Relaxed structures: MgO

A uniaxial stress strained MgO along [110]. Positive strain is tensile. The atoms and the rest of the lattice relaxed, so that the only stress is the imposed one.

MgO (Fm-3m), -1.5% uniaxial strain along [110], relaxed in PBE (VASP):
{"group": "Immm", "cell": {"a": 2.958, "b": 3.005, "c": 4.267}, "sites": [["Mg", "2a", 0, 0, 0], ["O", "2c", 0, 0, 0.5]]}

MgO (Fm-3m), -0.75% uniaxial strain along [110], relaxed in PBE (VASP):
{"group": "Immm", "cell": {"a": 2.981, "b": 3.004, "c": 4.257}, "sites": [["Mg", "2a", 0, 0, 0], ["O", "2c", 0, 0, 0.5]]}

MgO (Fm-3m), +0.75% uniaxial strain along [110], relaxed in PBE (VASP):
{"group": "Immm", "cell": {"a": 3.002, "b": 3.026, "c": 4.237}, "sites": [["Mg", "2a", 0, 0, 0], ["O", "2c", 0, 0, 0.5]]}

MgO (Fm-3m), +1.5% uniaxial strain along [110], relaxed in PBE (VASP):
{"group": "Immm", "cell": {"a": 3.002, "b": 3.048, "c": 4.226}, "sites": [["Mg", "2a", 0, 0, 0], ["O", "2c", 0, 0, 0.5]]}

MgO (Fm-3m), +1.5% uniaxial strain along [110], other dimensions held, relaxed in PBE (VASP):
{"group": "Immm", "cell": {"a": 3.003, "b": 3.048, "c": 4.247}, "sites": [["Mg", "2a", 0, 0, 0], ["O", "2c", 0, 0, 0.5]]}
